Relaxed structures: CeFeCoGe2

Biaxial strain was applied to CeFeCoGe2 in the (001) plane. Positive strain is tensile. The atoms and the rest of the lattice relaxed, so that the only stress is the imposed one.

CeFeCoGe2 (I-4m2), -1% biaxial strain in the (001) plane, relaxed in PBEsol (GPAW):
{"group": "I-4m2", "cell": {"a": 3.958, "c": 9.99}, "sites": [["Ce", "2a", 0, 0, 0], ["Co", "2c", 0, 0.5, 0.25], ["Fe", "2d", 0, 0.5, 0.75], ["Ge", "4e", 0, 0, 0.3694]]}

CeFeCoGe2 (I-4m2), +1% biaxial strain in the (001) plane, relaxed in PBEsol (GPAW):
{"group": "I-4m2", "cell": {"a": 4.038, "c": 9.808}, "sites": [["Ce", "2a", 0, 0, 0], ["Co", "2c", 0, 0.5, 0.25], ["Fe", "2d", 0, 0.5, 0.75], ["Ge", "4e", 0, 0, 0.3682]]}

CeFeCoGe2 (I-4m2), +2% biaxial strain in the (001) plane, relaxed in PBEsol (GPAW):
{"group": "I-4m2", "cell": {"a": 4.078, "c": 9.725}, "sites": [["Ce", "2a", 0, 0, 0], ["Co", "2c", 0, 0.5, 0.25], ["Fe", "2d", 0, 0.5, 0.75], ["Ge", "4e", 0, 0, 0.3676]]}

CeFeCoGe2 (I-4m2), +2% biaxial strain in the (001) plane, other dimensions held, relaxed in PBEsol (GPAW):
{"group": "I-4m2", "cell": {"a": 4.078, "c": 9.895}, "sites": [["Ce", "2a", 0, 0, 0], ["Co", "2c", 0, 0.5, 0.25], ["Fe", "2d", 0, 0.5, 0.75], ["Ge", "4e", 0, 0, 0.3672]]}
